Relaxed structures: Ca6Sn2NF

In Ca6Sn2NF, one Sn atom in 6 was replaced by Ge, As or Sb. All runs used one cell of 30 atoms, in which the atoms and the lattice relaxed.

Ca6Sn2NF (I4/mmm), relaxed in r2SCAN (our DFT code):
{"group": "I4/mmm", "cell": {"a": 6.916, "c": 9.78}, "sites": [["Ca", "4e", 0, 0, 0.2409], ["Ca", "8h", 0.241, 0.241, 0], ["F", "2b", 0, 0, 0.5], ["N", "2a", 0, 0, 0], ["Sn", "4d", 0, 0.5, 0.25]]}

Ca6Sn2NF (started in I4/mmm), relaxed in PBEsol (our DFT code):
{"group": "Fm-3m", "cell": {"a": 9.696}, "sites": [["Ca", "24e", 0, 0, 0.2412], ["F", "4b", 0, 0, 0.5], ["N", "4a", 0, 0, 0], ["Sn", "8c", 0.25, 0.25, 0.25]]}

Ca6Sn2NF (I4/mmm), relaxed in HSE06 (our DFT code):
{"group": "I4/mmm", "cell": {"a": 6.938, "c": 9.809}, "sites": [["Ca", "4e", 0, 0, 0.2405], ["Ca", "8h", 0.2404, 0.2404, 0], ["F", "2b", 0, 0, 0.5], ["N", "2a", 0, 0, 0], ["Sn", "4d", 0, 0.5, 0.25]]}

Ca6Sn2NF (I4/mmm), relaxed in LDA (CP2K):
{"group": "I4/mmm", "cell": {"a": 6.79, "c": 9.601}, "sites": [["Ca", "4e", 0, 0, 0.2422], ["Ca", "8h", 0.2423, 0.2423, 0], ["F", "2b", 0, 0, 0.5], ["N", "2a", 0, 0, 0], ["Sn", "4d", 0, 0.5, 0.25]]}

Ge substituting for Sn in Ca6Sn2NF (I4/mmm), 1 in 6, relaxed in r2SCAN (our DFT code):
{"group": "I-4m2", "cell": {"a": 6.89, "c": 29.226}, "sites": [["Ca", "4f", 0, 0.5, 0.0026], ["Ca", "4f", 0, 0.5, 0.1631], ["Ca", "4f", 0, 0.5, 0.6694], ["Ca", "8h", 0.2413, 0.2587, 0.75], ["Ca", "16j", 0.2393, 0.2569, 0.0821], ["F", "2c", 0, 0.5, 0.25], ["F", "4f", 0, 0.5, 0.5823], ["Ge", "2a", 0, 0, 0], ["N", "2d", 0, 0.5, 0.75], ["N", "4f", 0, 0.5, 0.0825], ["Sn", "2b", 0, 0, 0.5], ["Sn", "4e", 0, 0, 0.1661], ["Sn", "4e", 0, 0, 0.3339]]}

Ge substituting for Sn in Ca6Sn2NF (I4/mmm), 1 in 6, relaxed in PBEsol (our DFT code):
{"group": "I-4m2", "cell": {"a": 6.832, "c": 28.981}, "sites": [["Ca", "4f", 0, 0.5, 0.0025], ["Ca", "4f", 0, 0.5, 0.1632], ["Ca", "4f", 0, 0.5, 0.6693], ["Ca", "8h", 0.2416, 0.2584, 0.75], ["Ca", "16j", 0.2395, 0.2567, 0.0822], ["F", "2c", 0, 0.5, 0.25], ["F", "4f", 0, 0.5, 0.5825], ["Ge", "2a", 0, 0, 0], ["N", "2d", 0, 0.5, 0.75], ["N", "4f", 0, 0.5, 0.0825], ["Sn", "2b", 0, 0, 0.5], ["Sn", "4e", 0, 0, 0.1662], ["Sn", "4e", 0, 0, 0.3339]]}

Ge substituting for Sn in Ca6Sn2NF (I4/mmm), 1 in 6, relaxed in HSE06 (our DFT code):
{"group": "I-4m2", "cell": {"a": 6.913, "c": 29.317}, "sites": [["Ca", "4f", 0, 0.5, 0.0027], ["Ca", "4f", 0, 0.5, 0.1629], ["Ca", "4f", 0, 0.5, 0.6695], ["Ca", "8h", 0.2408, 0.2592, 0.75], ["Ca", "16j", 0.2388, 0.2576, 0.0822], ["F", "2c", 0, 0.5, 0.25], ["F", "4f", 0, 0.5, 0.5822], ["Ge", "2a", 0, 0, 0], ["N", "2d", 0, 0.5, 0.75], ["N", "4f", 0, 0.5, 0.0825], ["Sn", "2b", 0, 0, 0.5], ["Sn", "4e", 0, 0, 0.1661], ["Sn", "4e", 0, 0, 0.3338]]}

Ge substituting for Sn in Ca6Sn2NF (I4/mmm), 1 in 6, relaxed in LDA (CP2K):
{"group": "I-4m2", "cell": {"a": 6.767, "c": 28.703}, "sites": [["Ca", "4f", 0, 0.5, 0.0023], ["Ca", "4f", 0, 0.5, 0.1636], ["Ca", "4f", 0, 0.5, 0.6689], ["Ca", "8h", 0.2425, 0.2575, 0.75], ["Ca", "16j", 0.2405, 0.2557, 0.0822], ["F", "2c", 0, 0.5, 0.25], ["F", "4f", 0, 0.5, 0.5827], ["Ge", "2a", 0, 0, 0], ["N", "2d", 0, 0.5, 0.75], ["N", "4f", 0, 0.5, 0.0826], ["Sn", "2b", 0, 0, 0.5], ["Sn", "4e", 0, 0, 0.1663], ["Sn", "4e", 0, 0, 0.3339]]}

As substituting for Sn in Ca6Sn2NF (I4/mmm), 1 in 6, spin-polarized, relaxed in r2SCAN (our DFT code):
{"group": "I-4m2", "cell": {"a": 6.876, "c": 29.263}, "sites": [["As", "2a", 0, 0, 0], ["Ca", "4f", 0, 0.5, 0.003], ["Ca", "4f", 0, 0.5, 0.1636], ["Ca", "4f", 0, 0.5, 0.6698], ["Ca", "8h", 0.2415, 0.2585, 0.75], ["Ca", "16j", 0.2413, 0.2585, 0.4166], ["F", "2c", 0, 0.5, 0.25], ["F", "4f", 0, 0.5, 0.5808], ["N", "2d", 0, 0.5, 0.75], ["N", "4f", 0, 0.5, 0.0821], ["Sn", "2b", 0, 0, 0.5], ["Sn", "4e", 0, 0, 0.1652], ["Sn", "4e", 0, 0, 0.3339]]}

As substituting for Sn in Ca6Sn2NF (I4/mmm), 1 in 6, spin-polarized, relaxed in PBEsol (our DFT code):
{"group": "I-4m2", "cell": {"a": 6.819, "c": 29.001}, "sites": [["As", "2a", 0, 0, 0], ["Ca", "4f", 0, 0.5, 0.0029], ["Ca", "4f", 0, 0.5, 0.1636], ["Ca", "4f", 0, 0.5, 0.6696], ["Ca", "8h", 0.2417, 0.2583, 0.75], ["Ca", "16j", 0.2415, 0.2583, 0.0833], ["F", "2c", 0, 0.5, 0.25], ["F", "4f", 0, 0.5, 0.581], ["N", "2d", 0, 0.5, 0.75], ["N", "4f", 0, 0.5, 0.0822], ["Sn", "2b", 0, 0, 0.5], ["Sn", "4e", 0, 0, 0.1654], ["Sn", "4e", 0, 0, 0.334]]}

As substituting for Sn in Ca6Sn2NF (I4/mmm), 1 in 6, spin-polarized, relaxed in LDA (CP2K):
{"group": "I-4m2", "cell": {"a": 6.755, "c": 28.716}, "sites": [["As", "2a", 0, 0, 0], ["Ca", "4f", 0, 0.5, 0.0025], ["Ca", "4f", 0, 0.5, 0.164], ["Ca", "4f", 0, 0.5, 0.6692], ["Ca", "8h", 0.2426, 0.2574, 0.75], ["Ca", "16j", 0.2423, 0.2571, 0.0833], ["F", "2c", 0, 0.5, 0.25], ["F", "4f", 0, 0.5, 0.5814], ["N", "2d", 0, 0.5, 0.75], ["N", "4f", 0, 0.5, 0.0822], ["Sn", "2b", 0, 0, 0.5], ["Sn", "4e", 0, 0, 0.1655], ["Sn", "4e", 0, 0, 0.334]]}

Sb substituting for Sn in Ca6Sn2NF (I4/mmm), 1 in 6, relaxed in r2SCAN (our DFT code):
{"group": "I-4m2", "cell": {"a": 6.902, "c": 29.372}, "sites": [["Ca", "4f", 0, 0.5, 0.0034], ["Ca", "4f", 0, 0.5, 0.1641], ["Ca", "4f", 0, 0.5, 0.6701], ["Ca", "8h", 0.2412, 0.2588, 0.75], ["Ca", "16j", 0.2393, 0.2569, 0.4154], ["F", "2c", 0, 0.5, 0.25], ["F", "4f", 0, 0.5, 0.5816], ["N", "2d", 0, 0.5, 0.75], ["N", "4f", 0, 0.5, 0.0829], ["Sb", "2a", 0, 0, 0], ["Sn", "2b", 0, 0, 0.5], ["Sn", "4e", 0, 0, 0.1658], ["Sn", "4e", 0, 0, 0.3334]]}

Sb substituting for Sn in Ca6Sn2NF (I4/mmm), 1 in 6, relaxed in PBEsol (our DFT code):
{"group": "I-4m2", "cell": {"a": 6.842, "c": 29.115}, "sites": [["Ca", "4f", 0, 0.5, 0.0033], ["Ca", "4f", 0, 0.5, 0.1642], ["Ca", "4f", 0, 0.5, 0.67], ["Ca", "8h", 0.2414, 0.2586, 0.75], ["Ca", "16j", 0.2397, 0.2568, 0.4155], ["F", "2c", 0, 0.5, 0.25], ["F", "4f", 0, 0.5, 0.5817], ["N", "2d", 0, 0.5, 0.75], ["N", "4f", 0, 0.5, 0.0829], ["Sb", "2a", 0, 0, 0], ["Sn", "2b", 0, 0, 0.5], ["Sn", "4e", 0, 0, 0.1659], ["Sn", "4e", 0, 0, 0.3334]]}

Sb substituting for Sn in Ca6Sn2NF (I4/mmm), 1 in 6, relaxed in HSE06 (our DFT code):
{"group": "I-4m2", "cell": {"a": 6.923, "c": 29.454}, "sites": [["Ca", "4f", 0, 0.5, 0.0035], ["Ca", "4f", 0, 0.5, 0.1639], ["Ca", "4f", 0, 0.5, 0.6703], ["Ca", "8h", 0.2407, 0.2593, 0.75], ["Ca", "16j", 0.2388, 0.2575, 0.4155], ["F", "2c", 0, 0.5, 0.25], ["F", "4f", 0, 0.5, 0.5813], ["N", "2d", 0, 0.5, 0.75], ["N", "4f", 0, 0.5, 0.0829], ["Sb", "2a", 0, 0, 0], ["Sn", "2b", 0, 0, 0.5], ["Sn", "4e", 0, 0, 0.1657], ["Sn", "4e", 0, 0, 0.3333]]}

Sb substituting for Sn in Ca6Sn2NF (I4/mmm), 1 in 6, relaxed in LDA (CP2K):
{"group": "I-4m2", "cell": {"a": 6.777, "c": 28.83}, "sites": [["Ca", "4f", 0, 0.5, 0.0029], ["Ca", "4f", 0, 0.5, 0.1645], ["Ca", "4f", 0, 0.5, 0.6696], ["Ca", "8h", 0.2424, 0.2576, 0.75], ["Ca", "16j", 0.2407, 0.2557, 0.4155], ["F", "2c", 0, 0.5, 0.25], ["F", "4f", 0, 0.5, 0.582], ["N", "2d", 0, 0.5, 0.75], ["N", "4f", 0, 0.5, 0.0829], ["Sb", "2a", 0, 0, 0], ["Sn", "2b", 0, 0, 0.5], ["Sn", "4e", 0, 0, 0.1659], ["Sn", "4e", 0, 0, 0.3334]]}
